MgLa12Fe6 (Immm)

The starting structure is that of La12Co6In (Im-3), with Co replaced by Fe, and In replaced by Mg.

VASP relaxed the atoms and the lattice in PBE, with PBE PAW potentials (Mg, Fe_pv, La), a 520 eV cutoff, Gaussian smearing of 0.1 eV and 4×4×4 k-points along the computed cell's own vectors. The spins are collinear and spin–orbit coupling is left out, so no moment has an orbital part. An atom's moment is the part within a sphere round it, so the atoms' moments needn't add up to the cell's. In a test, such moments on V to Ni lay typically 0.2 to 0.4 μB from measured ordered moments. In a test, a search of spin orders like the one below ended with antiparallel spins for three in four known antiferromagnets, and with parallel ones for seven in eight ferromagnets.

Computing times, on virtual CPUs of a shared Intel Xeon server
Method | k-points | Work | Runs | Total CPU time
PBE (VASP) | 4×4×4 | 1 cell of 19 atoms, relaxed | 8 | 25 h
A total includes any relaxation, mostly from another method's geometry, and further runs for band edges, spin states, other properties or references, whose cells and meshes can differ.

The relaxed crystal lies within 0.1 Å of the higher symmetry Im-3. In a test of crystals so near a higher symmetry, about one in twenty had stopped over 1 meV per atom short of its minimum. The PBE formation energy is against the pure elements, each relaxed by the same method, and has no fitted corrections. In a test on known compounds, such values lay typically 0.05 eV per atom from measured enthalpies, and over 0.18 in one case of ten.

The crystal is orthorhombic, Immm (No. 71), with a = 10.224 Å, b = 10.259 Å, c = 10.260 Å. These and the sites are of the conventional cell, and the computed one has 19 atoms.

Element | Site | Position | Spin moment in PBE (μB)
Mg | 2a | 0, 0, 0 | 0.00
Fe | 4h | 0, 0.1064, 1/2 | 1.50
Fe | 4f | 0.1071, 1/2, 0 | 1.37
Fe | 4j | 1/2, 0, 0.1078 | −1.50
La | 8m | 0.1974, 0, 0.3068 | −0.08
La | 8l | 0, 0.3081, 0.1966 | −0.05
La | 8n | 0.3086, 0.1978, 0 | 0.03

Property | Method and value
Net spin moment of the 19-atom cell | PBE gives 1.90 μB
Formation energy | PBE gives 0.050 eV/atom
Volume | PBE gives 28.32 Å³ per atom

In PBE the state given has antiparallel spins that don't cancel, and no gap or one of under 0.1 eV. Its spins started with sizes of 3 μB on Fe. The crystal was first relaxed from a start with parallel spins, and two other patterns of signs were then tried at that geometry. The lower lay 8 meV per atom of Fe below the first state, so it was relaxed in its turn and is the one given. The first had parallel spins, with a net moment of 5.72 μB for this cell. So small a difference leaves the true order open. The relaxation kept the symmetry of the atoms and their starting spins. Any distortions of under 0.02 Å were then averaged out. The crystal started in the space group Im-3 and ended in Immm. That change may belong to this one state at 0 K, and need not be seen in a sample.

As the formation energy is positive, the crystal is unstable against its elements in this method.